Relaxed structures: Na2Li4InSb

One point defect at a time was put into Na2Li4InSb: Sb-on-Li antisite (next to 3 In, 6 Li, 4 Na and 1 Sb); Na vacancy; In vacancy. The perfect cell has 32 atoms. Its lattice was held, and the atoms relaxed.

A neutral Sb-on-Li antisite (next to 3 In, 6 Li, 4 Na and 1 Sb) in Na2Li4InSb (R-3m), 32-atom cell, relaxed in PBEsol (GPAW):
{"group": "R3m", "cell": {"a": 9.616, "c": 24.207}, "sites": [["In", "3a", 0, 0, 0.5017], ["In", "9b", 0.0105, 0.5053, 0.4994], ["Li", "3a", 0, 0, 0.381], ["Li", "3a", 0, 0, 0.6258], ["Li", "3a", 0, 0, 0.8728], ["Li", "9b", 0.0037, 0.5019, 0.1203], ["Li", "9b", 0.0051, 0.5026, 0.6263], ["Li", "9b", 0.0135, 0.5067, 0.8787], ["Li", "9b", 0.168, 0.336, 0.7027], ["Na", "3a", 0, 0, 0.2679], ["Na", "3a", 0, 0, 0.7459], ["Na", "9b", 0.0057, 0.5029, 0.2474], ["Na", "9b", 0.0061, 0.5031, 0.7485], ["Sb", "3a", 0, 0, 0.1447], ["Sb", "3a", 0, 0, 0.9895], ["Sb", "9b", 0.1668, 0.3337, 0.3335]]}

A neutral Na vacancy in Na2Li4InSb (R-3m), 32-atom cell, relaxed in PBEsol (GPAW):
{"group": "R3m", "cell": {"a": 9.616, "c": 24.207}, "sites": [["In", "3a", 0, 0, 0.0003], ["In", "9b", 0.0096, 0.5048, 0.9987], ["Li", "3a", 0, 0, 0.1317], ["Li", "3a", 0, 0, 0.382], ["Li", "3a", 0, 0, 0.6229], ["Li", "3a", 0, 0, 0.85], ["Li", "9b", 0.0831, 0.5415, 0.3884], ["Li", "9b", 0.1676, 0.3351, 0.2052], ["Li", "9b", 0.1679, 0.3357, 0.4604], ["Li", "9b", 0.1699, 0.3398, 0.952], ["Na", "3a", 0, 0, 0.25], ["Na", "9b", 0.0142, 0.5071, 0.7471], ["Na", "9b", 0.1699, 0.3398, 0.5843], ["Sb", "3a", 0, 0, 0.5013], ["Sb", "9b", 0.1691, 0.3382, 0.8344]]}

A neutral In vacancy in Na2Li4InSb (R-3m), 32-atom cell, relaxed in PBEsol (GPAW):
{"group": "R-3m", "cell": {"a": 9.616, "c": 24.207}, "sites": [["In", "9e", 0, 0.5, 0], ["Li", "6c", 0, 0, 0.1366], ["Li", "6c", 0, 0, 0.3794], ["Li", "18h", 0.0006, 0.5003, 0.8741], ["Li", "18h", 0.0108, 0.5054, 0.3788], ["Na", "6c", 0, 0, 0.2535], ["Na", "18h", 0.0034, 0.5017, 0.2494], ["Sb", "3b", 0, 0, 0.5], ["Sb", "9d", 0, 0.5, 0.5]]}
